Trigonal VTaNb2N4 from first principles

VTaNb2N4 was built from TiTaNb2N4 (R-3m; itself made from NbN by substitution) by replacing Ti by V.

PBEsol: plane-wave DFT (VASP), gave the structure
MACE-MPA-0: machine-learned potential, relaxed for itself

Computing times, on virtual CPUs of a shared server
Method | k-points | One run
PBEsol (VASP) | 13×13×13 | 3 min on 4 CPUs
MACE-MPA-0 | n/a | under 1 s on 1 CPU
One run is the wall time to compute the 8-atom cell from scratch, at fixed geometry with those k-points, plus any analysis of its bands, orbitals and charges, which differs between methods.

A machine-learned potential finds that this structure, once disturbed, distorts and gains at least 44 meV per atom. The density of states is a broadened average over interpolated bands, and can be 20% or more from the value at the Fermi level itself.

{"space_group": "R-3m (No. 166, hexagonal axes)", "abc_angstrom": [3.046, 3.046, 29.916], "angles": [90, 90, 120], "sites": [["N", "6c", 0, 0, 0.1244], ["N", "6c", 0, 0, 0.3706], ["V", "3a", 0, 0, 0], ["Nb", "6c", 0, 0, 0.253], ["Ta", "3b", 0, 0, 0.5]]}

Formation energy (eV/atom): PBEsol gives −1.154, MACE-MPA-0 gives −0.942
Volume per atom (Å³): PBEsol gives 10.01, MACE-MPA-0 gives 10.47
Bulk modulus (GPa): MACE-MPA-0 gives 279
Density of states at E_F (states/eV per atom): PBEsol gives 0.58

It has no band gap in PBEsol, and the states at the Fermi level are mainly V d and Nb d.

At 0 K, MACE-MPA-0 finds it unstable, with imaginary vibration at the zone centre (down to 51i cm⁻¹).